Monoclinic PbFeVO5 from first principles

The starting structure is that of PbBiVO5 (C2/m), with Bi replaced by Fe.

VASP relaxed the atoms and the lattice in PBE+U, with PBE PAW potentials (O, V_pv, Fe_pv, Pb_d), a 520 eV cutoff, Gaussian smearing of 0.05 eV, U = 3.25 eV on V d, U = 5.3 eV on Fe d and 5×5×3 k-points along the computed cell's own vectors. r2SCAN was run once at that geometry, with no U, from the same starting spins. The spins are collinear and spin–orbit coupling is left out, so no moment has an orbital part. An atom's moment is the part within a sphere round it, so the atoms' moments needn't add up to the cell's. In a test, such moments on V to Ni lay typically 0.2 to 0.4 μB from measured ordered moments. In a test, a search of spin orders like the one below ended with antiparallel spins for three in four known antiferromagnets, and with parallel ones for seven in eight ferromagnets.

Computing times, on virtual CPUs of a shared Intel Xeon server
Method | k-points | Work | Runs | Total CPU time
PBE+U (VASP) | 5×5×3 | 1 cell of 16 atoms, relaxed | 5 | 1.8 h
r2SCAN (VASP) | 5×5×3 | 1 cell of 16 atoms, fixed geometry | 1 | 46 min
A total includes any relaxation, mostly from another method's geometry, and further runs for band edges, spin states, other properties or references, whose cells and meshes can differ.

The atoms moved far, or the cell changed much in shape, as it relaxed. So its bonds may not be those of the starting structure. The PBE+U formation energy is against the pure elements, each relaxed by the same method but with no U on V or Fe. It includes the fitted corrections of Wang et al. (2021) that the Materials Project uses: −0.687 eV for each O, −1.700 eV for each V and −2.256 eV for each Fe. In a test on known compounds, such values lay typically 0.05 eV per atom from measured enthalpies, and over 0.18 in one case of ten. It doesn't show whether the crystal is stable against other compounds.

The crystal is monoclinic (C2/m). Its 16-atom cell in extended XYZ format, in Å:
16
Lattice="5.5026 -2.8552 0.1628 5.5026 2.8552 0.1628 -2.0231 0 7.4941" pbc="T T T"
O 5.503 1.271 0.163
O 5.503 -1.271 0.163
O 2.285 0 5.341
O 6.697 0 2.479
O 5.375 -1.395 5.716
O 3.607 -1.395 2.104
O 0.455 0 3.16
O 8.527 0 4.66
O 5.375 1.395 5.716
O 3.607 1.395 2.104
V 8.401 0 2.961
V 0.581 0 4.859
Fe 4.013 0 6.232
Fe 4.969 0 1.588
Pb 7.492 0 6.735
Pb 1.49 0 1.085

Spin moments in μB, in the same order of atoms:
PBE+U: 0.00 0.00 0.08 −0.08 0.05 −0.05 0.00 0.00 0.05 −0.05 −0.12 0.12 4.25 −4.25 −0.01 0.01
r2SCAN: 0.00 0.00 0.11 −0.11 0.08 −0.08 0.01 −0.01 0.08 −0.08 −0.12 0.12 4.05 −4.05 −0.01 0.01

Property | Method and value
Net spin moment of the 16-atom cell | PBE+U gives 0.00 μB, r2SCAN gives 0.00 μB
Formation energy | PBE+U gives −1.916 eV/atom
Volume | PBE+U gives 14.84 Å³ per atom

In PBE+U the state given has antiparallel spins that cancel, and a gap at the computed k-points. Its spins started with sizes of 5 μB on Fe. The crystal was first relaxed from a start with parallel spins, and one other pattern of signs was then tried at that geometry. That lay 2 meV per atom of Fe below the first state, so it was relaxed in its turn and is the one given. The first had parallel spins, with a net moment of 10.00 μB for this cell. So small a difference leaves the true order open. The relaxation kept the symmetry of the atoms and their starting spins. Any distortions of under 0.02 Å were then averaged out.